Cubic ZnCd3Te4 from first principles

This crystal was modelled from CdTe (Fm-3m) by replacing 25% of the Cd by Zn in an ordered pattern.

How was it computed?
The geometry is from r2SCAN (VASP, 450 eV cutoff) under symmetry constraints. Values from PBEsol (GPAW) and the machine-learned potential PET-OMAD-S follow a separate relaxation.

Computing times, on virtual CPUs of a shared server
Method | k-points | One run
r2SCAN (VASP) | 7×7×7 | not given
r2SCAN (GPAW) | 7×7×7 | 5.2 min on 4 CPUs
PBEsol (GPAW) | 7×7×7 | 2 min on 2 CPUs
PET-OMAD-S | n/a | under 1 s on 1 CPU
One run is the wall time to compute the 8-atom cell from scratch, at fixed geometry with those k-points, plus any analysis of its bands, orbitals and charges, which differs between methods.

A machine-learned potential finds that this structure, once disturbed, distorts and gains at least 143 meV per atom.

Where are the atoms?
data_ZnCd3Te4
_symmetry_space_group_name_H-M 'Pm-3m'
_symmetry_Int_Tables_number 221
_cell_length_a 6.011
_cell_length_b 6.011
_cell_length_c 6.011
_cell_angle_alpha 90
_cell_angle_beta 90
_cell_angle_gamma 90
loop_
_atom_site_label
_atom_site_fract_x
_atom_site_fract_y
_atom_site_fract_z
Zn1 0 0 0
Cd1 0 0.5 0.5
Te1 0.5 0.5 0.5
Te2 0 0 0.5

What is known of its stability?
At 0 K, PET-OMAD-S finds it unstable, with imaginary vibration in a supercell of 64 atoms (down to 56i cm⁻¹).

What does the calculation predict?
Property | Method and value
Formation energy (eV/atom) | r2SCAN gives −0.326, PBEsol gives −0.211, PET-OMAD-S gives −0.220
Volume per atom (Å³) | r2SCAN gives 27.15, PBEsol gives 25.84, PET-OMAD-S gives 26.03
Bulk modulus (GPa) | PET-OMAD-S gives 60

It has no band gap in r2SCAN, and the states at the Fermi level are mainly Te p.